Relaxed structures: Ti3Ag

In Ti3Ag, every Ag atom was replaced by Zn, Sn or Hg. Each began in the structure of Ti3Ag, and the atoms and the lattice relaxed within its symmetry.

Ti3Zn (Pm-3m), held on the lattice of Ti3Ag, relaxed in PBEsol:
{"group": "Pm-3m", "cell": {"a": 4.037}, "sites": [["Ti", "3c", 0, 0.5, 0.5], ["Zn", "1a", 0, 0, 0]]}
